Relaxed structures: BaSrBi

In BaSrBi, every Bi atom was replaced by As, Sn or Sb. Each began in the structure of BaSrBi, and the atoms and the lattice relaxed within its symmetry.

BaSrSb (Imm2), held on the lattice of BaSrBi, relaxed in PBE (VASP):
{"group": "Imm2", "cell": {"a": 5.254, "b": 5.303, "c": 18.701}, "sites": [["Ba", "2a", 0, 0, 0.6802], ["Ba", "2b", 0, 0.5, 0.9995], ["Sb", "2a", 0, 0, 0.1346], ["Sb", "2a", 0, 0, 0.8672], ["Sr", "2a", 0, 0, 0.3216], ["Sr", "2b", 0, 0.5, 0.497]]}
